Relaxed structures: W7Mo

A uniaxial stress strained W7Mo along [110]. Positive strain is tensile. The atoms and the rest of the lattice relaxed, so that the only stress is the imposed one.

W7Mo (P-4m2), -3% uniaxial strain along [110], relaxed in r2SCAN (VASP):
{"group": "C222", "cell": {"a": 6.945, "b": 7.287, "c": 5.06}, "sites": [["Mo", "2d", 0, 0, 0.5], ["W", "2a", 0, 0, 0], ["W", "4k", 0.25, 0.25, 0.2506], ["W", "8l", 0.1246, 0.3747, 0.7509]]}

W7Mo (P-4m2), -3% uniaxial strain along [110], relaxed in PBEsol (VASP):
{"group": "C222", "cell": {"a": 6.911, "b": 7.252, "c": 5.034}, "sites": [["Mo", "2d", 0, 0, 0.5], ["W", "2a", 0, 0, 0], ["W", "4k", 0.25, 0.25, 0.2507], ["W", "8l", 0.1248, 0.3749, 0.7508]]}

W7Mo (P-4m2), -1.5% uniaxial strain along [110], relaxed in r2SCAN (VASP):
{"group": "C222", "cell": {"a": 7.053, "b": 7.222, "c": 5.052}, "sites": [["Mo", "2d", 0, 0, 0.5], ["W", "2a", 0, 0, 0], ["W", "4k", 0.25, 0.25, 0.2506], ["W", "8l", 0.1247, 0.3748, 0.7509]]}

W7Mo (P-4m2), -1.5% uniaxial strain along [110], relaxed in PBEsol (VASP):
{"group": "C222", "cell": {"a": 7.018, "b": 7.187, "c": 5.027}, "sites": [["Mo", "2d", 0, 0, 0.5], ["W", "2a", 0, 0, 0], ["W", "4k", 0.25, 0.25, 0.2507], ["W", "8l", 0.1249, 0.3749, 0.7508]]}

W7Mo (P-4m2), +1.5% uniaxial strain along [110], relaxed in r2SCAN (VASP):
{"group": "C222", "cell": {"a": 7.102, "b": 7.268, "c": 5.036}, "sites": [["Mo", "2d", 0, 0, 0.5], ["W", "2a", 0, 0, 0], ["W", "4k", 0.25, 0.25, 0.7495], ["W", "8l", 0.1247, 0.3748, 0.2492]]}

W7Mo (P-4m2), +1.5% uniaxial strain along [110], relaxed in PBEsol (VASP):
{"group": "C222", "cell": {"a": 7.066, "b": 7.232, "c": 5.01}, "sites": [["Mo", "2d", 0, 0, 0.5], ["W", "2a", 0, 0, 0], ["W", "4k", 0.25, 0.25, 0.7494], ["W", "8l", 0.1248, 0.3749, 0.2492]]}

W7Mo (P-4m2), +3% uniaxial strain along [110], relaxed in r2SCAN (VASP):
{"group": "C222", "cell": {"a": 7.047, "b": 7.375, "c": 5.027}, "sites": [["Mo", "2d", 0, 0, 0.5], ["W", "2a", 0, 0, 0], ["W", "4k", 0.25, 0.25, 0.7496], ["W", "8l", 0.1244, 0.3746, 0.2492]]}

W7Mo (P-4m2), +3% uniaxial strain along [110], relaxed in PBEsol (VASP):
{"group": "C222", "cell": {"a": 7.011, "b": 7.338, "c": 5.001}, "sites": [["Mo", "2d", 0, 0, 0.5], ["W", "2a", 0, 0, 0], ["W", "4k", 0.25, 0.25, 0.7494], ["W", "8l", 0.1247, 0.3748, 0.2492]]}

W7Mo (P-4m2), +3% uniaxial strain along [110], other dimensions held, relaxed in r2SCAN (VASP):
{"group": "C222", "cell": {"a": 7.16, "b": 7.375, "c": 5.044}, "sites": [["Mo", "2d", 0, 0, 0.5], ["W", "2a", 0, 0, 0], ["W", "4k", 0.25, 0.25, 0.7497], ["W", "8l", 0.1244, 0.3746, 0.2492]]}

W7Mo (P-4m2), +3% uniaxial strain along [110], other dimensions held, relaxed in PBEsol (VASP):
{"group": "C222", "cell": {"a": 7.125, "b": 7.338, "c": 5.019}, "sites": [["Mo", "2d", 0, 0, 0.5], ["W", "2a", 0, 0, 0], ["W", "4k", 0.25, 0.25, 0.7495], ["W", "8l", 0.1246, 0.3748, 0.2492]]}
